Relaxed structures: In2S3

In In2S3, one In atom in 12 (5-fold site) was replaced by Al or Ga. All runs used one cell of 30 atoms, in which the atoms and the lattice relaxed.

Al substituting for In (5-fold site) in In2S3 (P61), 1 in 12, relaxed in PBEsol (VASP):
30
Lattice="6.8773 0.0033 -0.0213 -3.4358 5.9447 -0.0106 -0.0571 -0.0659 18.5395" pbc="T T T"
In -1.036 5.814 -0.017
S -0.92 2.196 2.176
S -1.105 5.782 2.494
In 4.855 0.007 2.598
In 1.326 2.007 3.116
S 2.824 3.956 3.065
S 4.513 0.309 5.275
S 1.309 1.939 5.625
In 2.435 4.208 5.707
In -1.071 2.16 6.221
S -2.031 4.417 6.287
S 2.165 4.09 8.373
S -1.16 2.189 8.723
Al -2.431 4.154 8.723
S 2.006 0.235 9.151
In 4.47 0.128 9.274
S 4.267 3.711 11.22
S 4.481 0.12 11.771
In -1.479 5.854 11.783
S 0.558 1.914 12.244
In 2.058 3.859 12.253
S -1.146 5.567 14.463
S 2.083 3.938 14.77
In 0.95 1.681 14.893
S 5.404 1.465 15.365
In 4.453 3.729 15.409
S 1.383 1.838 17.585
S 4.4 3.791 17.916
In -1.064 1.688 18.032
S 1.342 5.428 18.479

Ga substituting for In (5-fold site) in In2S3 (P61), 1 in 12, relaxed in PBEsol (VASP):
30
Lattice="6.8642 0.0029 -0.0193 -3.4296 5.9317 -0.0086 -0.0518 -0.0566 18.6097" pbc="T T T"
In -1.053 5.798 -0.014
S -0.937 2.192 2.187
S -1.12 5.753 2.501
In 4.83 0 2.593
In 1.309 1.991 3.121
S 2.807 3.938 3.061
S 4.495 0.298 5.286
S 1.312 1.923 5.635
In 2.433 4.191 5.698
In -1.07 2.145 6.225
S -2.006 4.414 6.213
S 2.182 4.089 8.393
S -1.141 2.205 8.736
Ga -2.391 4.188 8.672
S 2.006 0.265 9.199
In 4.477 0.138 9.322
S 4.295 3.679 11.36
S 4.482 0.118 11.816
In -1.468 5.825 11.875
S 0.58 1.913 12.314
In 2.085 3.858 12.346
S -1.121 5.577 14.564
S 2.063 3.959 14.863
In 0.95 1.695 14.968
S 5.391 1.473 15.433
In 4.44 3.737 15.472
S 1.373 1.852 17.67
S 4.375 3.79 17.986
In 5.791 1.698 18.08
S 1.331 5.421 18.552
